Tetragonal WPt3Zn2 from first principles

This crystal was built from VPt3Zn2 (P4/mmm) by replacing V by W.

Structure relaxed by r2SCAN in our DFT code. Relaxed separately: the hybrid HSE06 (our DFT code), PBEsol (our DFT code) and the machine-learned potential PET-OMat-S.

Computing times, on virtual CPUs of a shared AMD EPYC server
Method | k-points | One run
r2SCAN (our DFT code) | 14×14×4 | 59 s on 1 CPU
r2SCAN (GPAW) | 14×14×4 | not given
PBEsol (our DFT code) | 14×14×4 | 47 s on 1 CPU
r2SCAN+D3(BJ)-ATM (our DFT code) | 14×14×4 | 32 s on 1 CPU
r2SCAN-L (VASP) | 14×14×4 | not given
HSEsol (our DFT code) | 11×11×3 | 29 s on 4 CPUs
HSE06 (our DFT code) | 11×11×3 | 30 s on 4 CPUs
PET-OMat-S | n/a | under 1 s on 1 CPU
One run is the wall time to compute the 6-atom cell from scratch, at fixed geometry with those k-points, plus any analysis of its bands, orbitals and charges, which differs between methods.

HSE06 tends to make a metal's bands too wide and its moments too large, so a GGA is often nearer to measurement. The density of states is a broadened average over interpolated bands, and can be 20% or more from the value at the Fermi level itself.

The crystal is tetragonal (P4/mmm). Its primitive cell in POSCAR format:
WPt3Zn2
1.0
2.7887 0 0
0 2.7887 0
0 0 11.2422
W Zn Pt
1 2 3
Direct
0 0 0
0 0 0.34
0 0 0.66
0.5 0.5 0.5
0.5 0.5 0.1717
0.5 0.5 0.8283

At 0 K, r2SCAN finds no imaginary vibration at the zone centre.

Formation energy (eV/atom): r2SCAN gives −0.480, HSE06 gives −0.549, PBEsol gives −0.461, PET-OMat-S gives −0.447
Volume per atom (Å³): r2SCAN gives 14.57, HSE06 gives 14.61, PBEsol gives 14.38, PET-OMat-S gives 14.99
Bulk modulus (GPa): HSE06 gives 207, PBEsol gives 228, PET-OMat-S gives 193
Density of states at E_F (states/eV per atom): r2SCAN gives 0.39, HSE06 gives 0.34, PBEsol gives 0.40
Shear modulus (GPa): HSE06 gives 95, PBEsol gives 98, PET-OMat-S gives 75
Debye temperature from elasticity (K): HSE06 gives 322, PBEsol gives 326, PET-OMat-S gives 288
Highest phonon at Γ (cm⁻¹): r2SCAN gives 205, HSE06 gives 206, PBEsol gives 209, PET-OMat-S gives 197

It has no band gap in r2SCAN, and the states at the Fermi level are mainly Pt d and W d. It has none in HSEsol or HSE06 either.